LiCrVO5 (Pmn21)

The starting structure is that of NaV2O5 (Pmn21), with the V on one of its sites replaced by Cr, and Na replaced by Li.

VASP relaxed the atoms and the lattice in PBE+U, with PBE PAW potentials (Li_sv, O, V_pv, Cr_pv), a 520 eV cutoff, Gaussian smearing of 0.05 eV, U = 3.25 eV on V d, U = 3.7 eV on Cr d and 7×5×2 k-points along the computed cell's own vectors. r2SCAN was run once at that geometry, with no U, from the same starting spins. Its potential for Cr has the 3p shell in the core. The spins are collinear and spin–orbit coupling is left out, so no moment has an orbital part. An atom's moment is the part within a sphere round it, so the atoms' moments needn't add up to the cell's. In a test, such moments on V to Ni lay typically 0.2 to 0.4 μB from measured ordered moments. In a test, a search of spin orders like the one below ended with antiparallel spins for three in four known antiferromagnets, and with parallel ones for seven in eight ferromagnets.

Computing times, on virtual CPUs of a shared server
Method | k-points | Work | Runs | Total CPU time
PBE+U (VASP) | 7×5×2 | 1 cell of 16 atoms, relaxed | 4 | 37 min
r2SCAN (VASP) | 7×5×2 | 1 cell of 16 atoms, fixed geometry | 1 | 26 min
A total includes any relaxation, mostly from another method's geometry, and further runs for band edges, spin states, other properties or references, whose cells and meshes can differ.

The PBE+U formation energy is against the pure elements, each relaxed by the same method but with no U on V or Cr. It includes the fitted corrections of Wang et al. (2021) that the Materials Project uses: −0.687 eV for each O, −1.700 eV for each V and −1.999 eV for each Cr. In a test on known compounds, such values lay typically 0.05 eV per atom from measured enthalpies, and over 0.18 in one case of ten. It doesn't show whether the crystal is stable against other compounds.

The crystal is orthorhombic, Pmn21 (No. 31), with a = 3.439 Å, b = 4.847 Å, c = 12.011 Å. These and the sites are of the conventional cell, and the computed one has 16 atoms.

Element | Site | Position | Spin moment in PBE+U (μB) | Spin moment in r2SCAN (μB)
Li | 2a | 0, 0.1175, 0.5538 | 0.00 | 0.00
O | 2a | 0, 0.5691, 0.9917 | −0.02 | −0.01
O | 2a | 0, 0.4249, 0.3119 | −0.01 | 0.00
O | 2a | 0, 0.4421, 0.6703 | −0.05 | −0.03
O | 2a | 0, 0.1153, 0.8660 | −0.02 | −0.02
O | 2a | 0, 0.0778, 0.1114 | −0.05 | −0.02
V | 2a | 0, 0.4481, 0.8527 | 0.09 | 0.12
Cr | 2a | 0, 0.4174, 0.1419 | 2.02 | 1.90

Property | Method and value
Net spin moment of the 16-atom cell | PBE+U gives 4.00 μB, r2SCAN gives 4.00 μB
Formation energy | PBE+U gives −2.157 eV/atom
Volume | PBE+U gives 12.51 Å³ per atom

In PBE+U the state given has parallel spins, and a gap at the computed k-points. Its spins started with sizes of 3 μB on V and 4 μB on Cr. The crystal was first relaxed from a start with parallel spins, and one other pattern of signs was then tried at that geometry. The first state is the one given. The other had antiparallel spins that cancel, and lay within 1 meV per atom of Cr of it, above or below. So small a difference leaves the true order open. The relaxation kept the symmetry of the atoms and their starting spins. Any distortions of under 0.02 Å were then averaged out.